Relaxed structures: MgAl2SnO6

Hydrostatic pressure was applied to MgAl2SnO6. The atoms and the lattice relaxed at each pressure.

MgAl2SnO6 (P-3m1), relaxed in LDA (Quantum ESPRESSO):
{"group": "P-3m1", "cell": {"a": 3.075, "c": 13.131}, "sites": [["Al", "2d", "1/3", "2/3", 0.2112], ["Mg", "1a", 0, 0, 0], ["O", "2c", 0, 0, 0.2515], ["O", "2d", "1/3", "2/3", 0.0823], ["O", "2d", "1/3", "2/3", 0.4213], ["Sn", "1b", 0, 0, 0.5]]}

MgAl2SnO6 (P-3m1), relaxed in SCAN+rVV10 (VASP):
{"group": "P-3m1", "cell": {"a": 3.082, "c": 13.307}, "sites": [["Al", "2d", "1/3", "2/3", 0.2097], ["Mg", "1a", 0, 0, 0], ["O", "2c", 0, 0, 0.2496], ["O", "2d", "1/3", "2/3", 0.0826], ["O", "2d", "1/3", "2/3", 0.4224], ["Sn", "1b", 0, 0, 0.5]]}

MgAl2SnO6 (P-3m1), relaxed in PBEsol+D3 (SIESTA):
{"group": "P-3m1", "cell": {"a": 3.11, "c": 13.05}, "sites": [["Al", "2d", "1/3", "2/3", 0.2143], ["Mg", "1a", 0, 0, 0], ["O", "2c", 0, 0, 0.2552], ["O", "2d", "1/3", "2/3", 0.0833], ["O", "2d", "1/3", "2/3", 0.4183], ["Sn", "1b", 0, 0, 0.5]]}

MgAl2SnO6 (P-3m1), at 1.5 GPa, relaxed in HSE06+D3 (VASP):
{"group": "P-3m1", "cell": {"a": 3.067, "c": 13.43}, "sites": [["Al", "2d", "1/3", "2/3", 0.207], ["Mg", "1a", 0, 0, 0], ["O", "2c", 0, 0, 0.2472], ["O", "2d", "1/3", "2/3", 0.0814], ["O", "2d", "1/3", "2/3", 0.4236], ["Sn", "1b", 0, 0, 0.5]]}

MgAl2SnO6 (P-3m1), at 1.5 GPa, relaxed in rev-vdW-DF2 (VASP):
{"group": "P-3m1", "cell": {"a": 3.104, "c": 13.285}, "sites": [["Al", "2d", "1/3", "2/3", 0.2108], ["Mg", "1a", 0, 0, 0], ["O", "2c", 0, 0, 0.2509], ["O", "2d", "1/3", "2/3", 0.0824], ["O", "2d", "1/3", "2/3", 0.4208], ["Sn", "1b", 0, 0, 0.5]]}

MgAl2SnO6 (P-3m1), at 1.5 GPa, relaxed in r2SCAN+D3(BJ) (VASP):
{"group": "P-3m1", "cell": {"a": 3.075, "c": 13.194}, "sites": [["Al", "2d", "1/3", "2/3", 0.2106], ["Mg", "1a", 0, 0, 0], ["O", "2c", 0, 0, 0.2508], ["O", "2d", "1/3", "2/3", 0.0825], ["O", "2d", "1/3", "2/3", 0.4216], ["Sn", "1b", 0, 0, 0.5]]}

MgAl2SnO6 (P-3m1), at 1.5 GPa, relaxed in SCAN+rVV10 (VASP):
{"group": "P-3m1", "cell": {"a": 3.077, "c": 13.165}, "sites": [["Al", "2d", "1/3", "2/3", 0.211], ["Mg", "1a", 0, 0, 0], ["O", "2c", 0, 0, 0.2511], ["O", "2d", "1/3", "2/3", 0.0827], ["O", "2d", "1/3", "2/3", 0.4216], ["Sn", "1b", 0, 0, 0.5]]}

MgAl2SnO6 (P-3m1), at 1.5 GPa, relaxed in PBEsol+D3 (SIESTA):
{"group": "P-3m1", "cell": {"a": 3.106, "c": 12.902}, "sites": [["Al", "2d", "1/3", "2/3", 0.2161], ["Mg", "1a", 0, 0, 0], ["O", "2c", 0, 0, 0.257], ["O", "2d", "1/3", "2/3", 0.0838], ["O", "2d", "1/3", "2/3", 0.4176], ["Sn", "1b", 0, 0, 0.5]]}

MgAl2SnO6 (P-3m1), at 3 GPa, relaxed in HSE06+D3 (VASP):
{"group": "P-3m1", "cell": {"a": 3.063, "c": 13.203}, "sites": [["Al", "2d", "1/3", "2/3", 0.21], ["Mg", "1a", 0, 0, 0], ["O", "2c", 0, 0, 0.2505], ["O", "2d", "1/3", "2/3", 0.0825], ["O", "2d", "1/3", "2/3", 0.4225], ["Sn", "1b", 0, 0, 0.5]]}

MgAl2SnO6 (P-3m1), at 3 GPa, relaxed in rev-vdW-DF2 (VASP):
{"group": "P-3m1", "cell": {"a": 3.1, "c": 13.096}, "sites": [["Al", "2d", "1/3", "2/3", 0.2132], ["Mg", "1a", 0, 0, 0], ["O", "2c", 0, 0, 0.2535], ["O", "2d", "1/3", "2/3", 0.0832], ["O", "2d", "1/3", "2/3", 0.42], ["Sn", "1b", 0, 0, 0.5]]}

MgAl2SnO6 (P-3m1), at 3 GPa, relaxed in r2SCAN+D3(BJ) (VASP):
{"group": "P-3m1", "cell": {"a": 3.071, "c": 13.035}, "sites": [["Al", "2d", "1/3", "2/3", 0.2125], ["Mg", "1a", 0, 0, 0], ["O", "2c", 0, 0, 0.2529], ["O", "2d", "1/3", "2/3", 0.0831], ["O", "2d", "1/3", "2/3", 0.4209], ["Sn", "1b", 0, 0, 0.5]]}

MgAl2SnO6 (P-3m1), at 3 GPa, relaxed in SCAN+rVV10 (VASP):
{"group": "P-3m1", "cell": {"a": 3.076, "c": 12.941}, "sites": [["Al", "2d", "1/3", "2/3", 0.2143], ["Mg", "1a", 0, 0, 0], ["O", "2c", 0, 0, 0.2545], ["O", "2d", "1/3", "2/3", 0.0839], ["O", "2d", "1/3", "2/3", 0.4207], ["Sn", "1b", 0, 0, 0.5]]}

MgAl2SnO6 (P-3m1), at 3 GPa, relaxed in PBEsol+D3 (SIESTA):
{"group": "P-3m1", "cell": {"a": 3.103, "c": 12.763}, "sites": [["Al", "2d", "1/3", "2/3", 0.2179], ["Mg", "1a", 0, 0, 0], ["O", "2c", 0, 0, 0.2587], ["O", "2d", "1/3", "2/3", 0.0843], ["O", "2d", "1/3", "2/3", 0.417], ["Sn", "1b", 0, 0, 0.5]]}

MgAl2SnO6 (P-3m1), at 4.5 GPa, relaxed in HSE06+D3 (VASP):
{"group": "P-3m1", "cell": {"a": 3.06, "c": 13.025}, "sites": [["Al", "2d", "1/3", "2/3", 0.2123], ["Mg", "1a", 0, 0, 0], ["O", "2c", 0, 0, 0.253], ["O", "2d", "1/3", "2/3", 0.0832], ["O", "2d", "1/3", "2/3", 0.4217], ["Sn", "1b", 0, 0, 0.5]]}

MgAl2SnO6 (P-3m1), at 4.5 GPa, relaxed in rev-vdW-DF2 (VASP):
{"group": "P-3m1", "cell": {"a": 3.096, "c": 12.937}, "sites": [["Al", "2d", "1/3", "2/3", 0.2153], ["Mg", "1a", 0, 0, 0], ["O", "2c", 0, 0, 0.2556], ["O", "2d", "1/3", "2/3", 0.0838], ["O", "2d", "1/3", "2/3", 0.4193], ["Sn", "1b", 0, 0, 0.5]]}

MgAl2SnO6 (P-3m1), at 4.5 GPa, relaxed in r2SCAN+D3(BJ) (VASP):
{"group": "P-3m1", "cell": {"a": 3.069, "c": 12.87}, "sites": [["Al", "2d", "1/3", "2/3", 0.2148], ["Mg", "1a", 0, 0, 0], ["O", "2c", 0, 0, 0.2553], ["O", "2d", "1/3", "2/3", 0.0839], ["O", "2d", "1/3", "2/3", 0.4202], ["Sn", "1b", 0, 0, 0.5]]}

MgAl2SnO6 (P-3m1), at 4.5 GPa, relaxed in SCAN+rVV10 (VASP):
{"group": "P-3m1", "cell": {"a": 3.07, "c": 12.847}, "sites": [["Al", "2d", "1/3", "2/3", 0.2152], ["Mg", "1a", 0, 0, 0], ["O", "2c", 0, 0, 0.2556], ["O", "2d", "1/3", "2/3", 0.0841], ["O", "2d", "1/3", "2/3", 0.4204], ["Sn", "1b", 0, 0, 0.5]]}

MgAl2SnO6 (P-3m1), at 4.5 GPa, relaxed in PBEsol+D3 (SIESTA):
{"group": "P-3m1", "cell": {"a": 3.1, "c": 12.634}, "sites": [["Al", "2d", "1/3", "2/3", 0.2194], ["Mg", "1a", 0, 0, 0], ["O", "2c", 0, 0, 0.2602], ["O", "2d", "1/3", "2/3", 0.0847], ["O", "2d", "1/3", "2/3", 0.4165], ["Sn", "1b", 0, 0, 0.5]]}

MgAl2SnO6 (P-3m1), at 6 GPa, relaxed in HSE06+D3 (VASP):
{"group": "P-3m1", "cell": {"a": 3.057, "c": 12.873}, "sites": [["Al", "2d", "1/3", "2/3", 0.2143], ["Mg", "1a", 0, 0, 0], ["O", "2c", 0, 0, 0.2551], ["O", "2d", "1/3", "2/3", 0.0838], ["O", "2d", "1/3", "2/3", 0.421], ["Sn", "1b", 0, 0, 0.5]]}

MgAl2SnO6 (P-3m1), at 6 GPa, relaxed in rev-vdW-DF2 (VASP):
{"group": "P-3m1", "cell": {"a": 3.093, "c": 12.799}, "sites": [["Al", "2d", "1/3", "2/3", 0.217], ["Mg", "1a", 0, 0, 0], ["O", "2c", 0, 0, 0.2574], ["O", "2d", "1/3", "2/3", 0.0843], ["O", "2d", "1/3", "2/3", 0.4187], ["Sn", "1b", 0, 0, 0.5]]}

MgAl2SnO6 (P-3m1), at 6 GPa, relaxed in r2SCAN+D3(BJ) (VASP):
{"group": "P-3m1", "cell": {"a": 3.065, "c": 12.754}, "sites": [["Al", "2d", "1/3", "2/3", 0.2162], ["Mg", "1a", 0, 0, 0], ["O", "2c", 0, 0, 0.2566], ["O", "2d", "1/3", "2/3", 0.0842], ["O", "2d", "1/3", "2/3", 0.4196], ["Sn", "1b", 0, 0, 0.5]]}

MgAl2SnO6 (P-3m1), at 6 GPa, relaxed in LDA (Quantum ESPRESSO):
{"group": "P-3m1", "cell": {"a": 3.066, "c": 12.485}, "sites": [["Al", "2d", "1/3", "2/3", 0.2197], ["Mg", "1a", 0, 0, 0], ["O", "2c", 0, 0, 0.2601], ["O", "2d", "1/3", "2/3", 0.0848], ["O", "2d", "1/3", "2/3", 0.4185], ["Sn", "1b", 0, 0, 0.5]]}

MgAl2SnO6 (P-3m1), at 6 GPa, relaxed in SCAN+rVV10 (VASP):
{"group": "P-3m1", "cell": {"a": 3.065, "c": 12.755}, "sites": [["Al", "2d", "1/3", "2/3", 0.2158], ["Mg", "1a", 0, 0, 0], ["O", "2c", 0, 0, 0.2563], ["O", "2d", "1/3", "2/3", 0.084], ["O", "2d", "1/3", "2/3", 0.4197], ["Sn", "1b", 0, 0, 0.5]]}

MgAl2SnO6 (P-3m1), at 6 GPa, relaxed in PBEsol+D3 (SIESTA):
{"group": "P-3m1", "cell": {"a": 3.097, "c": 12.521}, "sites": [["Al", "2d", "1/3", "2/3", 0.2208], ["Mg", "1a", 0, 0, 0], ["O", "2c", 0, 0, 0.2614], ["O", "2d", "1/3", "2/3", 0.085], ["O", "2d", "1/3", "2/3", 0.4161], ["Sn", "1b", 0, 0, 0.5]]}
